Relaxed structures: VPd2

Biaxial strain was applied to VPd2 in the (010) plane. Positive strain is tensile. The atoms and the rest of the lattice relaxed, so that the only stress is the imposed one.

VPd2 (Immm), relaxed in r2SCAN:
{"group": "Immm", "cell": {"a": 2.72, "b": 3.771, "c": 8.255}, "sites": [["Pd", "4i", 0, 0, 0.3378], ["V", "2a", 0, 0, 0]]}

VPd2 (Immm), relaxed in HSE06:
{"group": "Immm", "cell": {"a": 2.694, "b": 3.771, "c": 8.254}, "sites": [["Pd", "4i", 0, 0, 0.3379], ["V", "2a", 0, 0, 0]]}

VPd2 (Immm), -2% biaxial strain in the (010) plane, relaxed in r2SCAN:
{"group": "Immm", "cell": {"a": 2.666, "b": 3.874, "c": 8.09}, "sites": [["Pd", "4i", 0, 0, 0.3357], ["V", "2a", 0, 0, 0]]}

VPd2 (Immm), -2% biaxial strain in the (010) plane, relaxed in PBEsol:
{"group": "Immm", "cell": {"a": 2.646, "b": 3.856, "c": 8.022}, "sites": [["Pd", "4i", 0, 0, 0.3356], ["V", "2a", 0, 0, 0]]}

VPd2 (Immm), -2% biaxial strain in the (010) plane, relaxed in HSE06:
{"group": "Immm", "cell": {"a": 2.64, "b": 3.87, "c": 8.091}, "sites": [["Pd", "4i", 0, 0, 0.3358], ["V", "2a", 0, 0, 0]]}

VPd2 (Immm), -1% biaxial strain in the (010) plane, relaxed in r2SCAN:
{"group": "Immm", "cell": {"a": 2.693, "b": 3.823, "c": 8.173}, "sites": [["Pd", "4i", 0, 0, 0.3367], ["V", "2a", 0, 0, 0]]}

VPd2 (Immm), -1% biaxial strain in the (010) plane, relaxed in PBEsol:
{"group": "Immm", "cell": {"a": 2.673, "b": 3.808, "c": 8.104}, "sites": [["Pd", "4i", 0, 0, 0.3366], ["V", "2a", 0, 0, 0]]}

VPd2 (Immm), -1% biaxial strain in the (010) plane, relaxed in HSE06:
{"group": "Immm", "cell": {"a": 2.667, "b": 3.821, "c": 8.173}, "sites": [["Pd", "4i", 0, 0, 0.3368], ["V", "2a", 0, 0, 0]]}

VPd2 (Immm), +1% biaxial strain in the (010) plane, relaxed in r2SCAN:
{"group": "Immm", "cell": {"a": 2.747, "b": 3.718, "c": 8.338}, "sites": [["Pd", "4i", 0, 0, 0.3388], ["V", "2a", 0, 0, 0]]}

VPd2 (Immm), +1% biaxial strain in the (010) plane, relaxed in PBEsol:
{"group": "Immm", "cell": {"a": 2.727, "b": 3.71, "c": 8.268}, "sites": [["Pd", "4i", 0, 0, 0.3385], ["V", "2a", 0, 0, 0]]}

VPd2 (Immm), +1% biaxial strain in the (010) plane, relaxed in HSE06:
{"group": "Immm", "cell": {"a": 2.721, "b": 3.718, "c": 8.339}, "sites": [["Pd", "4i", 0, 0, 0.339], ["V", "2a", 0, 0, 0]]}

VPd2 (Immm), +2% biaxial strain in the (010) plane, relaxed in r2SCAN:
{"group": "Immm", "cell": {"a": 2.774, "b": 3.667, "c": 8.42}, "sites": [["Pd", "4i", 0, 0, 0.3398], ["V", "2a", 0, 0, 0]]}

VPd2 (Immm), +2% biaxial strain in the (010) plane, relaxed in PBEsol:
{"group": "Immm", "cell": {"a": 2.754, "b": 3.661, "c": 8.349}, "sites": [["Pd", "4i", 0, 0, 0.3395], ["V", "2a", 0, 0, 0]]}

VPd2 (Immm), +2% biaxial strain in the (010) plane, relaxed in HSE06:
{"group": "Immm", "cell": {"a": 2.748, "b": 3.665, "c": 8.421}, "sites": [["Pd", "4i", 0, 0, 0.34], ["V", "2a", 0, 0, 0]]}

VPd2 (Immm), +2% biaxial strain in the (010) plane, other dimensions held, relaxed in r2SCAN:
{"group": "Immm", "cell": {"a": 2.774, "b": 3.771, "c": 8.42}, "sites": [["Pd", "4i", 0, 0, 0.3389], ["V", "2a", 0, 0, 0]]}

VPd2 (Immm), +2% biaxial strain in the (010) plane, other dimensions held, relaxed in PBEsol:
{"group": "Immm", "cell": {"a": 2.754, "b": 3.76, "c": 8.349}, "sites": [["Pd", "4i", 0, 0, 0.3387], ["V", "2a", 0, 0, 0]]}

VPd2 (Immm), +2% biaxial strain in the (010) plane, other dimensions held, relaxed in HSE06:
{"group": "Immm", "cell": {"a": 2.748, "b": 3.771, "c": 8.421}, "sites": [["Pd", "4i", 0, 0, 0.3391], ["V", "2a", 0, 0, 0]]}
